Relaxed structures: C20H16Br4InS8Se8

Hydrostatic pressure was applied to C20H16Br4InS8Se8. The atoms and the lattice relaxed at each pressure.

C20H16Br4InS8Se8 (P-1), relaxed in r2SCAN+D3(BJ):
{"group": "P-1", "cell": {"a": 6.672, "b": 8.184, "c": 33.605, "alpha": 89.97, "beta": 89.55, "gamma": 85.37}, "sites": [["Br", "2i", 0.1966, 0.3997, 0.6731], ["Br", "2i", 0.2373, 0.6919, 0.7755], ["Br", "2i", 0.2753, 0.5709, 0.2699], ["Br", "2i", 0.2795, 0.1826, 0.7826], ["C", "2i", 0.023, 0.7175, 0.0152], ["C", "2i", 0.029, 0.5652, 0.0825], ["C", "2i", 0.0358, 0.1999, 0.0187], ["C", "2i", 0.0462, 0.055, 0.0869], ["C", "2i", 0.0726, 0.0024, 0.2994], ["C", "2i", 0.158, 0.5111, 0.1669], ["C", "2i", 0.1761, 0.007, 0.1719], ["C", "2i", 0.2, 0.0148, 0.3796], ["C", "2i", 0.2219, 0.5547, 0.0694], ["C", "2i", 0.2227, 0.5292, 0.3977], ["C", "2i", 0.2387, 0.0466, 0.0738], ["C", "2i", 0.258, 0.0701, 0.2826], ["C", "2i", 0.346, 0.3416, 0.4707], ["C", "2i", 0.3474, 0.5661, 0.1488], ["C", "2i", 0.3543, 0.0777, 0.1532], ["C", "2i", 0.3856, 0.4143, 0.38], ["C", "2i", 0.3924, 0.9887, 0.3664], ["C", "2i", 0.3973, 0.8935, 0.4399], ["C", "2i", 0.4549, 0.8262, 0.4757], ["C", "2i", 0.4621, 0.6771, 0.5432], ["H", "2i", 0.0534, 0.9706, 0.7207], ["H", "2i", 0.0899, 0.5347, 0.3789], ["H", "2i", 0.0906, 0.8709, 0.3046], ["H", "2i", 0.0934, 0.6038, 0.1876], ["H", "2i", 0.1067, 0.0919, 0.194], ["H", "2i", 0.1825, 0.3959, 0.183], ["H", "2i", 0.2153, 0.8889, 0.186], ["H", "2i", 0.2355, 0.2011, 0.2768], ["H", "2i", 0.2704, 0.6518, 0.4016], ["H", "2i", 0.3059, 0.0052, 0.2553], ["H", "2i", 0.3205, 0.2034, 0.1434], ["H", "2i", 0.3337, 0.6953, 0.141], ["H", "2i", 0.3429, 0.2895, 0.3776], ["H", "2i", 0.4265, 0.4577, 0.3506], ["H", "2i", 0.4743, 0.542, 0.1688], ["H", "2i", 0.4813, 0.0713, 0.1735], ["In", "2i", 0.3513, 0.4265, 0.7402], ["S", "2i", 0.1342, 0.8465, 0.9442], ["S", "2i", 0.1476, 0.3266, 0.9475], ["S", "2i", 0.1506, 0.9629, 0.4289], ["S", "2i", 0.2726, 0.6511, 0.0247], ["S", "2i", 0.2861, 0.1352, 0.0279], ["S", "2i", 0.2908, 0.8004, 0.5152], ["S", "2i", 0.2952, 0.2383, 0.5146], ["S", "2i", 0.4312, 0.0913, 0.599], ["Se", "2i", 0.019, 0.8925, 0.6505], ["Se", "2i", 0.0462, 0.0338, 0.8651], ["Se", "2i", 0.064, 0.5273, 0.8701], ["Se", "2i", 0.1169, 0.4588, 0.4492], ["Se", "2i", 0.3609, 0.5928, 0.5909], ["Se", "2i", 0.4383, 0.4562, 0.0987], ["Se", "2i", 0.458, 0.9625, 0.1047], ["Se", "2i", 0.4986, 0.9644, 0.6841]]}

C20H16Br4InS8Se8 (P-1), relaxed in rVV10:
{"group": "P-1", "cell": {"a": 6.631, "b": 8.201, "c": 33.6, "alpha": 90.4, "beta": 90.83, "gamma": 94.74}, "sites": [["Br", "2i", 0.1963, 0.6024, 0.3279], ["Br", "2i", 0.2395, 0.2992, 0.2232], ["Br", "2i", 0.2647, 0.4358, 0.7283], ["Br", "2i", 0.2826, 0.8179, 0.2168], ["C", "2i", 0.0232, 0.2843, 0.9849], ["C", "2i", 0.0292, 0.4391, 0.9174], ["C", "2i", 0.0359, 0.7998, 0.9815], ["C", "2i", 0.0459, 0.9489, 0.9133], ["C", "2i", 0.0707, 0.9962, 0.7032], ["C", "2i", 0.1612, 0.489, 0.8317], ["C", "2i", 0.1776, 0.9935, 0.827], ["C", "2i", 0.1983, 0.9835, 0.6214], ["C", "2i", 0.2196, 0.4663, 0.6019], ["C", "2i", 0.2244, 0.4487, 0.9307], ["C", "2i", 0.2408, 0.9565, 0.9265], ["C", "2i", 0.2582, 0.9265, 0.7195], ["C", "2i", 0.3436, 0.6591, 0.5287], ["C", "2i", 0.3535, 0.4358, 0.8502], ["C", "2i", 0.3577, 0.9229, 0.846], ["C", "2i", 0.3815, 0.5828, 0.6207], ["C", "2i", 0.3934, 0.0095, 0.6347], ["C", "2i", 0.3965, 0.1038, 0.5606], ["C", "2i", 0.4541, 0.1719, 0.5249], ["C", "2i", 0.4626, 0.3218, 0.457], ["H", "2i", 0.0568, 0.0319, 0.2768], ["H", "2i", 0.0845, 0.456, 0.6206], ["H", "2i", 0.0896, 0.1285, 0.6984], ["H", "2i", 0.0935, 0.394, 0.8113], ["H", "2i", 0.1039, 0.9069, 0.8052], ["H", "2i", 0.1847, 0.6036, 0.8152], ["H", "2i", 0.2172, 0.1112, 0.8126], ["H", "2i", 0.2365, 0.7942, 0.7241], ["H", "2i", 0.2709, 0.3448, 0.5969], ["H", "2i", 0.3086, 0.9888, 0.7474], ["H", "2i", 0.3237, 0.7969, 0.8558], ["H", "2i", 0.3363, 0.7073, 0.6237], ["H", "2i", 0.342, 0.306, 0.8578], ["H", "2i", 0.424, 0.5379, 0.6501], ["H", "2i", 0.4827, 0.462, 0.8304], ["H", "2i", 0.4869, 0.9292, 0.8259], ["In", "2i", 0.3543, 0.5698, 0.2598], ["S", "2i", 0.1379, 0.1511, 0.0558], ["S", "2i", 0.146, 0.0331, 0.5716], ["S", "2i", 0.1513, 0.6687, 0.0525], ["S", "2i", 0.277, 0.3516, 0.9757], ["S", "2i", 0.2873, 0.1982, 0.4848], ["S", "2i", 0.2903, 0.866, 0.9726], ["S", "2i", 0.2916, 0.7621, 0.4843], ["S", "2i", 0.4273, 0.9124, 0.4002], ["Se", "2i", 0.027, 0.1083, 0.3483], ["Se", "2i", 0.0477, 0.9599, 0.1354], ["Se", "2i", 0.0652, 0.4677, 0.1308], ["Se", "2i", 0.1085, 0.5404, 0.5501], ["Se", "2i", 0.3579, 0.4048, 0.4083], ["Se", "2i", 0.4461, 0.5482, 0.9014], ["Se", "2i", 0.4651, 0.041, 0.8955], ["Se", "2i", 0.4928, 0.0326, 0.3137]]}

C20H16Br4InS8Se8 (P-1), relaxed in r2SCAN+D4:
{"group": "P-1", "cell": {"a": 6.702, "b": 8.233, "c": 33.668, "alpha": 89.83, "beta": 89.57, "gamma": 85.29}, "sites": [["Br", "2i", 0.1966, 0.4006, 0.6733], ["Br", "2i", 0.2369, 0.6898, 0.7753], ["Br", "2i", 0.2767, 0.572, 0.2698], ["Br", "2i", 0.2797, 0.1831, 0.7826], ["C", "2i", 0.0229, 0.7183, 0.0152], ["C", "2i", 0.029, 0.5664, 0.0824], ["C", "2i", 0.0358, 0.2, 0.0187], ["C", "2i", 0.0465, 0.0561, 0.0869], ["C", "2i", 0.0736, 0.0017, 0.3], ["C", "2i", 0.1574, 0.5117, 0.1667], ["C", "2i", 0.1758, 0.0075, 0.1718], ["C", "2i", 0.2011, 0.0145, 0.3801], ["C", "2i", 0.2209, 0.5558, 0.0693], ["C", "2i", 0.2233, 0.5279, 0.3974], ["C", "2i", 0.2381, 0.0478, 0.0739], ["C", "2i", 0.2579, 0.0686, 0.2831], ["C", "2i", 0.3457, 0.5668, 0.1485], ["C", "2i", 0.3466, 0.3416, 0.4706], ["C", "2i", 0.3533, 0.0779, 0.1531], ["C", "2i", 0.3864, 0.4139, 0.38], ["C", "2i", 0.3924, 0.9884, 0.3668], ["C", "2i", 0.3978, 0.8924, 0.4401], ["C", "2i", 0.4553, 0.8257, 0.4759], ["C", "2i", 0.4623, 0.6768, 0.5432], ["H", "2i", 0.0522, 0.9715, 0.72], ["H", "2i", 0.091, 0.532, 0.3786], ["H", "2i", 0.0915, 0.8711, 0.3055], ["H", "2i", 0.093, 0.6035, 0.1874], ["H", "2i", 0.1066, 0.0918, 0.1938], ["H", "2i", 0.1823, 0.3968, 0.1826], ["H", "2i", 0.2149, 0.8899, 0.1858], ["H", "2i", 0.2353, 0.1987, 0.2771], ["H", "2i", 0.2695, 0.6504, 0.401], ["H", "2i", 0.3056, 0.0032, 0.256], ["H", "2i", 0.3198, 0.2031, 0.1434], ["H", "2i", 0.3315, 0.6953, 0.1407], ["H", "2i", 0.3448, 0.2896, 0.3778], ["H", "2i", 0.4271, 0.4568, 0.3507], ["H", "2i", 0.472, 0.543, 0.1686], ["H", "2i", 0.4796, 0.0709, 0.1734], ["In", "2i", 0.3513, 0.4259, 0.7403], ["S", "2i", 0.1332, 0.8457, 0.9442], ["S", "2i", 0.1467, 0.3252, 0.9475], ["S", "2i", 0.1521, 0.9616, 0.4292], ["S", "2i", 0.2714, 0.6523, 0.0248], ["S", "2i", 0.2851, 0.136, 0.0281], ["S", "2i", 0.2921, 0.8002, 0.5153], ["S", "2i", 0.2958, 0.2382, 0.5143], ["S", "2i", 0.4319, 0.0925, 0.5988], ["Se", "2i", 0.0173, 0.8931, 0.65], ["Se", "2i", 0.0455, 0.0326, 0.8652], ["Se", "2i", 0.0637, 0.526, 0.8703], ["Se", "2i", 0.1188, 0.4593, 0.4491], ["Se", "2i", 0.3615, 0.5919, 0.5907], ["Se", "2i", 0.4363, 0.4573, 0.0986], ["Se", "2i", 0.4566, 0.9639, 0.1047], ["Se", "2i", 0.4994, 0.9645, 0.6836]]}

C20H16Br4InS8Se8 (P-1), at 1 GPa, relaxed in r2SCAN+D3(BJ):
{"group": "P-1", "cell": {"a": 6.492, "b": 7.938, "c": 33.187, "alpha": 89.77, "beta": 89.2, "gamma": 85.82}, "sites": [["Br", "2i", 0.2048, 0.3948, 0.6727], ["Br", "2i", 0.2407, 0.7181, 0.7746], ["Br", "2i", 0.261, 0.5477, 0.271], ["Br", "2i", 0.285, 0.1965, 0.7841], ["C", "2i", 0.0232, 0.7136, 0.0155], ["C", "2i", 0.0273, 0.5552, 0.0834], ["C", "2i", 0.036, 0.199, 0.0184], ["C", "2i", 0.0436, 0.0464, 0.087], ["C", "2i", 0.0708, 0.9853, 0.2964], ["C", "2i", 0.1585, 0.4988, 0.1688], ["C", "2i", 0.1754, 0.9942, 0.173], ["C", "2i", 0.1954, 0.014, 0.3767], ["C", "2i", 0.2198, 0.5271, 0.3957], ["C", "2i", 0.2257, 0.5472, 0.0702], ["C", "2i", 0.2415, 0.0395, 0.0737], ["C", "2i", 0.26, 0.0509, 0.2776], ["C", "2i", 0.348, 0.3441, 0.4711], ["C", "2i", 0.3556, 0.5536, 0.1506], ["C", "2i", 0.3579, 0.0692, 0.154], ["C", "2i", 0.3893, 0.408, 0.3795], ["C", "2i", 0.3936, 0.9875, 0.3635], ["C", "2i", 0.3944, 0.8956, 0.4383], ["C", "2i", 0.4515, 0.828, 0.4747], ["C", "2i", 0.4544, 0.6754, 0.5429], ["H", "2i", 0.0589, 0.9975, 0.724], ["H", "2i", 0.0836, 0.5227, 0.377], ["H", "2i", 0.0913, 0.853, 0.3049], ["H", "2i", 0.0918, 0.5957, 0.1892], ["H", "2i", 0.1036, 0.0803, 0.1955], ["H", "2i", 0.1803, 0.3813, 0.1857], ["H", "2i", 0.2152, 0.8723, 0.1871], ["H", "2i", 0.2345, 0.1818, 0.2679], ["H", "2i", 0.2642, 0.656, 0.3971], ["H", "2i", 0.314, 0.9713, 0.2523], ["H", "2i", 0.322, 0.1982, 0.1441], ["H", "2i", 0.3463, 0.6874, 0.1436], ["H", "2i", 0.3478, 0.2784, 0.3793], ["H", "2i", 0.43, 0.4452, 0.349], ["H", "2i", 0.4851, 0.5244, 0.1706], ["H", "2i", 0.488, 0.0643, 0.1745], ["In", "2i", 0.357, 0.4443, 0.7399], ["S", "2i", 0.1408, 0.8526, 0.9445], ["S", "2i", 0.1414, 0.9642, 0.4267], ["S", "2i", 0.154, 0.3363, 0.9472], ["S", "2i", 0.2791, 0.6463, 0.0248], ["S", "2i", 0.2812, 0.803, 0.5147], ["S", "2i", 0.2922, 0.1323, 0.0274], ["S", "2i", 0.2925, 0.2367, 0.5153], ["S", "2i", 0.4267, 0.0895, 0.6009], ["Se", "2i", 0.0233, 0.8907, 0.6548], ["Se", "2i", 0.0515, 0.047, 0.8645], ["Se", "2i", 0.0671, 0.5431, 0.8686], ["Se", "2i", 0.116, 0.4669, 0.4494], ["Se", "2i", 0.351, 0.5888, 0.5914], ["Se", "2i", 0.4474, 0.4457, 0.0994], ["Se", "2i", 0.4653, 0.9528, 0.1049], ["Se", "2i", 0.4949, 0.9574, 0.6875]]}

C20H16Br4InS8Se8 (P-1), at 1 GPa, relaxed in rVV10:
{"group": "P-1", "cell": {"a": 6.513, "b": 7.975, "c": 33.243, "alpha": 91.21, "beta": 90.92, "gamma": 93.94}, "sites": [["Br", "2i", 0.1967, 0.6094, 0.3284], ["Br", "2i", 0.2459, 0.2957, 0.2227], ["Br", "2i", 0.2556, 0.4352, 0.7273], ["Br", "2i", 0.2853, 0.8255, 0.2164], ["C", "2i", 0.0229, 0.2855, 0.9847], ["C", "2i", 0.0277, 0.4402, 0.9166], ["C", "2i", 0.0366, 0.7996, 0.9816], ["C", "2i", 0.0449, 0.9498, 0.913], ["C", "2i", 0.0621, 0.9911, 0.7052], ["C", "2i", 0.1603, 0.4852, 0.8301], ["C", "2i", 0.1773, 0.9898, 0.8258], ["C", "2i", 0.1932, 0.9918, 0.6223], ["C", "2i", 0.217, 0.4738, 0.6047], ["C", "2i", 0.2263, 0.4477, 0.93], ["C", "2i", 0.2431, 0.9563, 0.9264], ["C", "2i", 0.2564, 0.9188, 0.72], ["C", "2i", 0.3457, 0.6567, 0.5293], ["C", "2i", 0.3583, 0.4325, 0.8484], ["C", "2i", 0.3601, 0.9164, 0.8451], ["C", "2i", 0.3867, 0.5918, 0.6221], ["C", "2i", 0.3916, 0.0185, 0.6357], ["C", "2i", 0.3937, 0.1069, 0.5606], ["C", "2i", 0.4515, 0.1738, 0.5246], ["C", "2i", 0.4569, 0.3245, 0.4564], ["H", "2i", 0.0659, 0.0453, 0.275], ["H", "2i", 0.0758, 0.128, 0.7027], ["H", "2i", 0.0799, 0.4779, 0.6234], ["H", "2i", 0.0912, 0.3849, 0.81], ["H", "2i", 0.1017, 0.8999, 0.8039], ["H", "2i", 0.181, 0.6002, 0.8128], ["H", "2i", 0.2171, 0.1091, 0.8111], ["H", "2i", 0.2411, 0.7815, 0.7217], ["H", "2i", 0.2611, 0.3445, 0.6022], ["H", "2i", 0.3046, 0.9734, 0.7495], ["H", "2i", 0.3245, 0.7885, 0.8552], ["H", "2i", 0.3457, 0.722, 0.6237], ["H", "2i", 0.351, 0.2992, 0.8555], ["H", "2i", 0.4294, 0.5517, 0.6523], ["H", "2i", 0.4889, 0.4614, 0.8287], ["H", "2i", 0.4912, 0.9187, 0.8247], ["In", "2i", 0.3588, 0.5741, 0.2599], ["S", "2i", 0.1396, 0.0367, 0.5717], ["S", "2i", 0.1415, 0.1491, 0.0558], ["S", "2i", 0.1558, 0.6649, 0.0528], ["S", "2i", 0.2807, 0.3516, 0.9756], ["S", "2i", 0.281, 0.1981, 0.4841], ["S", "2i", 0.2902, 0.7621, 0.4848], ["S", "2i", 0.2948, 0.8655, 0.9729], ["S", "2i", 0.4261, 0.9094, 0.3999], ["Se", "2i", 0.0354, 0.1048, 0.3481], ["Se", "2i", 0.05, 0.9572, 0.1361], ["Se", "2i", 0.0675, 0.4641, 0.132], ["Se", "2i", 0.1098, 0.5355, 0.5507], ["Se", "2i", 0.3508, 0.4105, 0.4076], ["Se", "2i", 0.4513, 0.5464, 0.9007], ["Se", "2i", 0.4701, 0.0394, 0.895], ["Se", "2i", 0.4923, 0.0195, 0.3119]]}

C20H16Br4InS8Se8 (P-1), at 1 GPa, relaxed in r2SCAN+D4:
{"group": "P-1", "cell": {"a": 6.512, "b": 7.971, "c": 33.23, "alpha": 89.67, "beta": 89.21, "gamma": 85.74}, "sites": [["Br", "2i", 0.2047, 0.3958, 0.6729], ["Br", "2i", 0.2403, 0.7167, 0.7745], ["Br", "2i", 0.2622, 0.5487, 0.2709], ["Br", "2i", 0.2849, 0.1966, 0.7842], ["C", "2i", 0.0234, 0.7139, 0.0155], ["C", "2i", 0.0278, 0.5556, 0.0833], ["C", "2i", 0.0358, 0.199, 0.0184], ["C", "2i", 0.0437, 0.0466, 0.0869], ["C", "2i", 0.0715, 0.9854, 0.2967], ["C", "2i", 0.1586, 0.4992, 0.1686], ["C", "2i", 0.175, 0.9942, 0.1728], ["C", "2i", 0.196, 0.014, 0.3768], ["C", "2i", 0.2206, 0.5268, 0.3958], ["C", "2i", 0.2254, 0.5475, 0.07], ["C", "2i", 0.2409, 0.0398, 0.0737], ["C", "2i", 0.2601, 0.0507, 0.2779], ["C", "2i", 0.3484, 0.3437, 0.4711], ["C", "2i", 0.355, 0.5539, 0.1504], ["C", "2i", 0.3568, 0.0692, 0.1538], ["C", "2i", 0.3896, 0.408, 0.3796], ["C", "2i", 0.3935, 0.9877, 0.3637], ["C", "2i", 0.3945, 0.8952, 0.4383], ["C", "2i", 0.4516, 0.8279, 0.4747], ["C", "2i", 0.4546, 0.6757, 0.5429], ["H", "2i", 0.0578, 0.9974, 0.7238], ["H", "2i", 0.0846, 0.5229, 0.3771], ["H", "2i", 0.092, 0.5957, 0.1889], ["H", "2i", 0.0922, 0.8535, 0.3052], ["H", "2i", 0.1031, 0.0798, 0.1953], ["H", "2i", 0.1806, 0.3821, 0.1854], ["H", "2i", 0.2152, 0.8727, 0.1869], ["H", "2i", 0.2343, 0.1812, 0.2681], ["H", "2i", 0.2651, 0.6551, 0.3972], ["H", "2i", 0.3141, 0.9716, 0.2526], ["H", "2i", 0.3206, 0.1978, 0.1439], ["H", "2i", 0.3454, 0.6872, 0.1432], ["H", "2i", 0.3481, 0.2789, 0.3794], ["H", "2i", 0.4302, 0.4453, 0.3492], ["H", "2i", 0.4842, 0.5248, 0.1704], ["H", "2i", 0.4864, 0.0644, 0.1743], ["In", "2i", 0.3568, 0.4438, 0.74], ["S", "2i", 0.1401, 0.8525, 0.9445], ["S", "2i", 0.1422, 0.9635, 0.4268], ["S", "2i", 0.153, 0.3358, 0.9473], ["S", "2i", 0.2785, 0.6468, 0.0248], ["S", "2i", 0.282, 0.803, 0.5146], ["S", "2i", 0.2913, 0.1327, 0.0275], ["S", "2i", 0.2932, 0.2367, 0.5153], ["S", "2i", 0.4274, 0.0899, 0.6009], ["Se", "2i", 0.0224, 0.8911, 0.6546], ["Se", "2i", 0.051, 0.0471, 0.8647], ["Se", "2i", 0.0663, 0.5425, 0.8688], ["Se", "2i", 0.117, 0.4665, 0.4494], ["Se", "2i", 0.3515, 0.5892, 0.5913], ["Se", "2i", 0.4466, 0.4462, 0.0993], ["Se", "2i", 0.4643, 0.9534, 0.1048], ["Se", "2i", 0.4954, 0.9574, 0.6872]]}

C20H16Br4InS8Se8 (P-1), at 2 GPa, relaxed in r2SCAN+D3(BJ):
{"group": "P-1", "cell": {"a": 6.383, "b": 7.774, "c": 32.902, "alpha": 89.83, "beta": 89.06, "gamma": 86.11}, "sites": [["Br", "2i", 0.2103, 0.3871, 0.6722], ["Br", "2i", 0.242, 0.7278, 0.7744], ["Br", "2i", 0.2522, 0.5411, 0.2717], ["Br", "2i", 0.2864, 0.1992, 0.7844], ["C", "2i", 0.0235, 0.7118, 0.0157], ["C", "2i", 0.0267, 0.5511, 0.084], ["C", "2i", 0.0363, 0.1986, 0.0184], ["C", "2i", 0.0429, 0.042, 0.0872], ["C", "2i", 0.0696, 0.9813, 0.2954], ["C", "2i", 0.1594, 0.4952, 0.1701], ["C", "2i", 0.1761, 0.9894, 0.174], ["C", "2i", 0.1928, 0.017, 0.3758], ["C", "2i", 0.2167, 0.5328, 0.3955], ["C", "2i", 0.2285, 0.5449, 0.0707], ["C", "2i", 0.2441, 0.0363, 0.0739], ["C", "2i", 0.2613, 0.0467, 0.2757], ["C", "2i", 0.3466, 0.346, 0.4712], ["C", "2i", 0.3606, 0.0676, 0.1548], ["C", "2i", 0.3618, 0.5488, 0.1519], ["C", "2i", 0.3875, 0.4109, 0.3791], ["C", "2i", 0.3933, 0.9, 0.438], ["C", "2i", 0.3946, 0.9906, 0.3625], ["C", "2i", 0.4503, 0.8297, 0.4745], ["C", "2i", 0.4525, 0.6736, 0.5431], ["H", "2i", 0.0624, 0.0069, 0.7253], ["H", "2i", 0.0781, 0.5285, 0.3767], ["H", "2i", 0.0913, 0.5959, 0.1901], ["H", "2i", 0.0922, 0.848, 0.3051], ["H", "2i", 0.1023, 0.0766, 0.1967], ["H", "2i", 0.1789, 0.3768, 0.1877], ["H", "2i", 0.2173, 0.8653, 0.1882], ["H", "2i", 0.2343, 0.1779, 0.2644], ["H", "2i", 0.2629, 0.6641, 0.3969], ["H", "2i", 0.3185, 0.9608, 0.2512], ["H", "2i", 0.3219, 0.1984, 0.1446], ["H", "2i", 0.3441, 0.2789, 0.3792], ["H", "2i", 0.3567, 0.6857, 0.1454], ["H", "2i", 0.4279, 0.4476, 0.3482], ["H", "2i", 0.4926, 0.0654, 0.1753], ["H", "2i", 0.4929, 0.5152, 0.1719], ["In", "2i", 0.3602, 0.4498, 0.7394], ["S", "2i", 0.1365, 0.9691, 0.4263], ["S", "2i", 0.1444, 0.8562, 0.9444], ["S", "2i", 0.1577, 0.3412, 0.9471], ["S", "2i", 0.2768, 0.8032, 0.5148], ["S", "2i", 0.2834, 0.6446, 0.0249], ["S", "2i", 0.2897, 0.2363, 0.5157], ["S", "2i", 0.2964, 0.1312, 0.0272], ["S", "2i", 0.4232, 0.0836, 0.6013], ["Se", "2i", 0.0266, 0.8862, 0.6564], ["Se", "2i", 0.0532, 0.0541, 0.8638], ["Se", "2i", 0.068, 0.5504, 0.8677], ["Se", "2i", 0.1111, 0.4703, 0.4495], ["Se", "2i", 0.3478, 0.586, 0.5921], ["Se", "2i", 0.4537, 0.4419, 0.0999], ["Se", "2i", 0.4709, 0.9492, 0.1053], ["Se", "2i", 0.4927, 0.95, 0.6887]]}

C20H16Br4InS8Se8 (P-1), at 2 GPa, relaxed in rVV10:
{"group": "P-1", "cell": {"a": 6.398, "b": 7.829, "c": 33.017, "alpha": 90.08, "beta": 91.21, "gamma": 94.02}, "sites": [["Br", "2i", 0.2095, 0.6163, 0.3286], ["Br", "2i", 0.2445, 0.2672, 0.2244], ["Br", "2i", 0.2459, 0.4605, 0.7271], ["Br", "2i", 0.2864, 0.8024, 0.2153], ["C", "2i", 0.0241, 0.2902, 0.9842], ["C", "2i", 0.0282, 0.4533, 0.9159], ["C", "2i", 0.036, 0.8003, 0.982], ["C", "2i", 0.043, 0.9608, 0.9134], ["C", "2i", 0.0685, 0.0162, 0.706], ["C", "2i", 0.1626, 0.5053, 0.8288], ["C", "2i", 0.1767, 0.0113, 0.8258], ["C", "2i", 0.1918, 0.9806, 0.6245], ["C", "2i", 0.2158, 0.4621, 0.604], ["C", "2i", 0.2306, 0.4583, 0.9293], ["C", "2i", 0.2449, 0.9657, 0.9269], ["C", "2i", 0.2604, 0.9493, 0.7255], ["C", "2i", 0.345, 0.6552, 0.5285], ["C", "2i", 0.3617, 0.9337, 0.8451], ["C", "2i", 0.3652, 0.4518, 0.8472], ["C", "2i", 0.3835, 0.5854, 0.6215], ["C", "2i", 0.3924, 0.0978, 0.5621], ["C", "2i", 0.3944, 0.0068, 0.6379], ["C", "2i", 0.4496, 0.1687, 0.5257], ["C", "2i", 0.454, 0.3249, 0.4569], ["H", "2i", 0.0642, 0.9965, 0.2734], ["H", "2i", 0.0759, 0.4596, 0.6228], ["H", "2i", 0.0914, 0.4037, 0.809], ["H", "2i", 0.0916, 0.1497, 0.6965], ["H", "2i", 0.0993, 0.9227, 0.8034], ["H", "2i", 0.1825, 0.6229, 0.811], ["H", "2i", 0.2177, 0.1344, 0.8111], ["H", "2i", 0.2338, 0.8171, 0.736], ["H", "2i", 0.2666, 0.3327, 0.6013], ["H", "2i", 0.3195, 0.0333, 0.7504], ["H", "2i", 0.3235, 0.8031, 0.8553], ["H", "2i", 0.3376, 0.7165, 0.622], ["H", "2i", 0.3601, 0.3152, 0.8539], ["H", "2i", 0.425, 0.5468, 0.6523], ["H", "2i", 0.495, 0.9363, 0.8247], ["H", "2i", 0.4978, 0.4854, 0.8276], ["In", "2i", 0.3614, 0.5486, 0.2606], ["S", "2i", 0.1336, 0.0279, 0.5736], ["S", "2i", 0.1465, 0.1425, 0.0553], ["S", "2i", 0.1589, 0.6539, 0.0531], ["S", "2i", 0.2752, 0.196, 0.4851], ["S", "2i", 0.2864, 0.3578, 0.9753], ["S", "2i", 0.2881, 0.7638, 0.4835], ["S", "2i", 0.2985, 0.8685, 0.9735], ["S", "2i", 0.4217, 0.9189, 0.3983], ["Se", "2i", 0.0314, 0.1165, 0.3431], ["Se", "2i", 0.0531, 0.9394, 0.1359], ["Se", "2i", 0.0669, 0.4444, 0.1331], ["Se", "2i", 0.105, 0.53, 0.55], ["Se", "2i", 0.3466, 0.4116, 0.4072], ["Se", "2i", 0.4593, 0.5612, 0.9], ["Se", "2i", 0.4745, 0.0541, 0.8954], ["Se", "2i", 0.4893, 0.0499, 0.3102]]}

C20H16Br4InS8Se8 (P-1), at 2 GPa, relaxed in r2SCAN+D4:
{"group": "P-1", "cell": {"a": 6.397, "b": 7.802, "c": 32.934, "alpha": 89.73, "beta": 89.05, "gamma": 86.03}, "sites": [["Br", "2i", 0.2102, 0.388, 0.6723], ["Br", "2i", 0.242, 0.7271, 0.7743], ["Br", "2i", 0.2529, 0.5413, 0.2716], ["Br", "2i", 0.2862, 0.1997, 0.7845], ["C", "2i", 0.0236, 0.712, 0.0157], ["C", "2i", 0.0269, 0.5511, 0.0839], ["C", "2i", 0.0361, 0.1986, 0.0184], ["C", "2i", 0.0428, 0.0422, 0.0871], ["C", "2i", 0.0703, 0.9811, 0.2955], ["C", "2i", 0.1593, 0.495, 0.1699], ["C", "2i", 0.1756, 0.989, 0.1738], ["C", "2i", 0.1933, 0.017, 0.3758], ["C", "2i", 0.2173, 0.5322, 0.3956], ["C", "2i", 0.2282, 0.5448, 0.0706], ["C", "2i", 0.2435, 0.0364, 0.0738], ["C", "2i", 0.2614, 0.0465, 0.2758], ["C", "2i", 0.3471, 0.3456, 0.4712], ["C", "2i", 0.3595, 0.0672, 0.1546], ["C", "2i", 0.3612, 0.5484, 0.1517], ["C", "2i", 0.3878, 0.4106, 0.3793], ["C", "2i", 0.3933, 0.8998, 0.438], ["C", "2i", 0.3945, 0.9906, 0.3626], ["C", "2i", 0.4503, 0.8299, 0.4745], ["C", "2i", 0.4526, 0.674, 0.543], ["H", "2i", 0.0614, 0.0071, 0.7251], ["H", "2i", 0.079, 0.5283, 0.3769], ["H", "2i", 0.0913, 0.5954, 0.1899], ["H", "2i", 0.0932, 0.8483, 0.3053], ["H", "2i", 0.1017, 0.0758, 0.1965], ["H", "2i", 0.1789, 0.3769, 0.1875], ["H", "2i", 0.2169, 0.8653, 0.188], ["H", "2i", 0.2342, 0.1773, 0.2645], ["H", "2i", 0.2636, 0.663, 0.397], ["H", "2i", 0.3188, 0.9611, 0.2514], ["H", "2i", 0.3208, 0.1976, 0.1444], ["H", "2i", 0.3445, 0.279, 0.3794], ["H", "2i", 0.356, 0.6848, 0.1452], ["H", "2i", 0.4282, 0.4472, 0.3484], ["H", "2i", 0.4912, 0.0648, 0.1752], ["H", "2i", 0.492, 0.515, 0.1717], ["In", "2i", 0.3601, 0.4497, 0.7394], ["S", "2i", 0.1371, 0.9687, 0.4263], ["S", "2i", 0.144, 0.8559, 0.9445], ["S", "2i", 0.1571, 0.341, 0.9471], ["S", "2i", 0.2774, 0.8036, 0.5147], ["S", "2i", 0.2829, 0.6448, 0.0249], ["S", "2i", 0.2903, 0.236, 0.5157], ["S", "2i", 0.2956, 0.1315, 0.0272], ["S", "2i", 0.4237, 0.0839, 0.6013], ["Se", "2i", 0.0259, 0.8867, 0.6564], ["Se", "2i", 0.0532, 0.0541, 0.864], ["Se", "2i", 0.0677, 0.5502, 0.8678], ["Se", "2i", 0.112, 0.4701, 0.4496], ["Se", "2i", 0.348, 0.5865, 0.592], ["Se", "2i", 0.4529, 0.4417, 0.0997], ["Se", "2i", 0.4698, 0.9494, 0.1052], ["Se", "2i", 0.493, 0.95, 0.6886]]}
